Relaxed structures: WSi2

The amount of Zr in WSi2 was varied, by putting it in place of one W atom in cells of 27 and 18 atoms. In each cell the atoms and the lattice relaxed.

Zr substituting for W in WSi2 (P6222), 11.1% Zr, relaxed in r2SCAN (VASP):
27
Lattice="0 -8.0281 0 6.991 -4.014 0.0027 -2.3277 4.014 6.5647" pbc="T T T"
Si 4.633 -9.34 0.017
W 2.325 -8.027 0.004
Si 0 -6.758 0
Zr 0 -4.015 0
Si 2.363 -2.704 0.021
Si 0 -1.265 0
Si 5.77 -8.698 2.216
Si 3.517 -7.376 2.192
W 1.165 -6.028 2.181
W 5.819 -6.014 2.177
Si 3.482 -4.673 2.189
Si 5.844 -3.355 2.198
Si 1.233 -3.349 2.201
W 3.508 -2.011 2.225
Si 1.135 -0.644 2.189
W 1.155 -2.011 4.343
W 3.498 -6.028 4.387
Si 1.181 -4.673 4.378
Si -1.18 -3.355 4.37
Si 3.431 -3.349 4.366
Si -1.107 -0.67 4.352
Si 3.529 -0.644 4.379
Si 1.146 0.652 4.375
W -1.156 2.014 4.391
Si 2.301 -2.704 6.547
Si 0.03 -1.312 6.55
W 2.339 0.001 6.563

Zr substituting for W in WSi2 (P6222), 11.1% Zr, relaxed in PBEsol (Quantum ESPRESSO):
27
Lattice="0 -8.0123 0 6.9742 -4.0061 0.0022 -2.3226 4.0061 6.5524" pbc="T T T"
Si 4.626 -9.323 0.016
W 2.319 -8.011 0.002
Si 0 -6.736 0
Zr 0 -4.008 0
Si 2.352 -2.697 0.019
Si 0 -1.273 0
Si 5.763 -8.678 2.209
Si 3.507 -7.362 2.186
W 1.164 -6.018 2.179
W 5.805 -6.001 2.175
Si 3.473 -4.664 2.185
Si 1.221 -3.344 2.197
Si 5.829 -3.348 2.193
W 3.498 -2.006 2.217
Si 1.134 -0.645 2.184
W 1.154 -2.006 4.338
Si -1.112 -0.665 4.346
W 3.488 -6.018 4.375
Si 1.179 -4.664 4.37
Si -1.178 -3.348 4.362
Si 3.431 -3.344 4.358
Si 3.517 -0.645 4.371
Si 1.145 0.65 4.368
W -1.154 2.011 4.379
Si 2.3 -2.697 6.535
Si 0.025 -1.31 6.538
W 2.333 0.001 6.553

Zr substituting for W in WSi2 (P6222), 11.1% Zr, relaxed in MS0 (VASP):
27
Lattice="0 -8.0166 0 6.983 -4.0083 0.0029 -2.3249 4.0083 6.5502" pbc="T T T"
Si 4.631 -9.327 0.023
W 2.324 -8.016 0.003
Si 0 -6.751 0
Zr 0 -4.01 0
Si 2.356 -2.699 0.026
Si 0 -1.261 0
Si 5.768 -8.683 2.213
Si 3.514 -7.366 2.186
W 1.164 -6.021 2.176
W 5.812 -6.004 2.169
Si 3.475 -4.668 2.183
Si 1.229 -3.345 2.195
Si 5.834 -3.35 2.196
W 3.506 -2.008 2.223
Si 1.136 -0.643 2.184
W 1.152 -2.008 4.33
Si -1.11 -0.667 4.34
W 3.494 -6.021 4.378
Si 1.183 -4.668 4.37
Si -1.176 -3.35 4.357
Si 3.429 -3.345 4.358
Si 3.522 -0.643 4.369
Si 1.144 0.65 4.367
W -1.154 2.013 4.384
Si 2.302 -2.699 6.527
Si 0.027 -1.311 6.53
W 2.334 0.001 6.55

Zr substituting for W in WSi2 (P6222), 11.1% Zr, relaxed in r2SCAN+rVV10 (VASP):
27
Lattice="0 -8.0078 0 6.9721 -4.0039 0.0027 -2.3215 4.0039 6.5551" pbc="T T T"
Si 4.621 -9.317 0.017
W 2.319 -8.007 0.004
Si 0 -6.741 0
Zr 0 -4.005 0
Si 2.356 -2.696 0.02
Si 0 -1.263 0
Si 5.756 -8.676 2.212
Si 3.507 -7.357 2.189
W 1.162 -6.013 2.178
W 5.804 -5.999 2.174
Si 3.473 -4.662 2.186
Si 1.228 -3.34 2.198
Si 5.827 -3.346 2.195
W 3.498 -2.005 2.22
Si 1.132 -0.643 2.185
W 1.152 -2.005 4.337
Si -1.105 -0.668 4.346
W 3.488 -6.013 4.38
Si 1.178 -4.662 4.372
Si -1.177 -3.346 4.363
Si 3.422 -3.34 4.36
Si 3.518 -0.643 4.372
Si 1.144 0.651 4.369
W -1.153 2.009 4.383
Si 2.295 -2.696 6.538
Si 0.03 -1.309 6.541
W 2.332 0.001 6.554

Zr substituting for W in WSi2 (P6222), 11.1% Zr, relaxed in HSE06 (VASP):
27
Lattice="0 -8.0067 0 6.9711 -4.0033 -0.0001 -2.3237 4.0033 6.5467" pbc="T T T"
Si 4.623 -9.316 0.017
W 2.318 -8.005 0.004
Si 0 -6.741 0
Zr 0 -4.004 0
Si 2.352 -2.696 0.023
Si 0 -1.26 0
Si 5.755 -8.68 2.206
Si 3.509 -7.36 2.185
W 1.157 -6.009 2.175
W 5.803 -5.999 2.165
Si 3.47 -4.659 2.179
Si 1.226 -3.337 2.194
Si 5.821 -3.346 2.189
W 3.501 -2.005 2.219
Si 1.133 -0.642 2.182
W 1.147 -2.005 4.328
Si -1.108 -0.673 4.34
W 3.491 -6.009 4.372
Si 1.178 -4.659 4.368
Si -1.174 -3.346 4.357
Si 3.421 -3.337 4.353
Si 3.515 -0.642 4.365
Si 1.139 0.647 4.362
W -1.156 2.007 4.382
Si 2.295 -2.696 6.524
Si 0.025 -1.31 6.529
W 2.33 0.002 6.543

Zr substituting for W in WSi2 (P6222), 11.1% Zr, relaxed in LDA (SIESTA):
27
Lattice="0 -7.9791 0 6.9439 -3.9896 0.0019 -2.3128 3.9896 6.5311" pbc="T T T"
Si 4.607 -9.284 0.017
W 2.309 -7.978 0.003
Si 0 -6.707 0
Zr 0 -3.991 0
Si 2.34 -2.686 0.019
Si 0 -1.269 0
Si 5.74 -8.641 2.2
Si 3.491 -7.332 2.179
W 1.159 -5.993 2.173
W 5.779 -5.975 2.169
Si 3.458 -4.645 2.178
Si 1.214 -3.331 2.188
Si 5.804 -3.335 2.186
W 3.483 -1.999 2.21
Si 1.129 -0.642 2.177
Si -1.173 -3.335 4.347
Si 3.417 -3.331 4.345
W 1.148 -1.999 4.323
Si -1.109 -0.662 4.333
W 3.472 -5.993 4.36
Si 1.173 -4.645 4.355
Si 3.502 -0.642 4.356
Si 1.14 0.647 4.354
W -1.148 2.004 4.364
Si 2.291 -2.686 6.514
Si 0.024 -1.305 6.516
W 2.322 0.001 6.53

Zr substituting for W in WSi2 (P6222), 16.7% Zr, relaxed in r2SCAN (VASP):
{"group": "C222", "cell": {"a": 4.704, "b": 8.071, "c": 13.091}, "sites": [["Si", "4g", 0, 0.1577, 0], ["Si", "4h", 0, 0.1628, 0.5], ["Si", "8l", 0.2369, 0.0845, 0.8315], ["Si", "8l", 0.246, 0.0805, 0.3335], ["W", "2c", 0, 0.5, 0.5], ["W", "4k", 0.25, 0.25, 0.1683], ["W", "4k", 0.25, 0.25, 0.6652], ["Zr", "2b", 0, 0.5, 0]]}

Zr substituting for W in WSi2 (P6222), 16.7% Zr, relaxed in PBEsol (Quantum ESPRESSO):
{"group": "C222", "cell": {"a": 4.688, "b": 8.051, "c": 13.074}, "sites": [["Si", "4g", 0, 0.1587, 0], ["Si", "4h", 0, 0.1632, 0.5], ["Si", "8l", 0.2384, 0.0842, 0.8316], ["Si", "8l", 0.2463, 0.0806, 0.3335], ["W", "2c", 0, 0.5, 0.5], ["W", "4k", 0.25, 0.25, 0.1684], ["W", "4k", 0.25, 0.25, 0.6653], ["Zr", "2b", 0, 0.5, 0]]}

Zr substituting for W in WSi2 (P6222), 16.7% Zr, relaxed in LDA (GPAW):
{"group": "C222", "cell": {"a": 4.667, "b": 8.016, "c": 13.005}, "sites": [["Si", "4g", 0, 0.1588, 0], ["Si", "4h", 0, 0.1633, 0.5], ["Si", "8l", 0.2386, 0.0842, 0.8316], ["Si", "8l", 0.2465, 0.0807, 0.3335], ["W", "2c", 0, 0.5, 0.5], ["W", "4k", 0.25, 0.25, 0.1685], ["W", "4k", 0.25, 0.25, 0.6653], ["Zr", "2b", 0, 0.5, 0]]}

Zr substituting for W in WSi2 (P6222), 16.7% Zr, relaxed in MS0 (VASP):
{"group": "C222", "cell": {"a": 4.699, "b": 8.061, "c": 13.056}, "sites": [["Si", "4g", 0, 0.1575, 0], ["Si", "4h", 0, 0.1628, 0.5], ["Si", "8l", 0.2377, 0.0844, 0.8314], ["Si", "8l", 0.2463, 0.0806, 0.3335], ["W", "2c", 0, 0.5, 0.5], ["W", "4k", 0.25, 0.25, 0.1683], ["W", "4k", 0.25, 0.25, 0.6652], ["Zr", "2b", 0, 0.5, 0]]}

Zr substituting for W in WSi2 (P6222), 16.7% Zr, relaxed in r2SCAN+rVV10 (VASP):
{"group": "C222", "cell": {"a": 4.69, "b": 8.05, "c": 13.075}, "sites": [["Si", "4g", 0, 0.1578, 0], ["Si", "4h", 0, 0.1629, 0.5], ["Si", "8l", 0.2371, 0.0845, 0.8314], ["Si", "8l", 0.2461, 0.0806, 0.3335], ["W", "2c", 0, 0.5, 0.5], ["W", "4k", 0.25, 0.25, 0.1684], ["W", "4k", 0.25, 0.25, 0.6652], ["Zr", "2b", 0, 0.5, 0]]}

Zr substituting for W in WSi2 (P6222), 16.7% Zr, relaxed in HSE06 (VASP):
{"group": "C222", "cell": {"a": 4.691, "b": 8.046, "c": 13.052}, "sites": [["Si", "4g", 0, 0.1584, 0], ["Si", "4h", 0, 0.163, 0.5], ["Si", "8l", 0.2375, 0.084, 0.8318], ["Si", "8l", 0.2463, 0.0802, 0.3335], ["W", "2c", 0, 0.5, 0.5], ["W", "4k", 0.25, 0.25, 0.1686], ["W", "4k", 0.25, 0.25, 0.6655], ["Zr", "2b", 0, 0.5, 0]]}
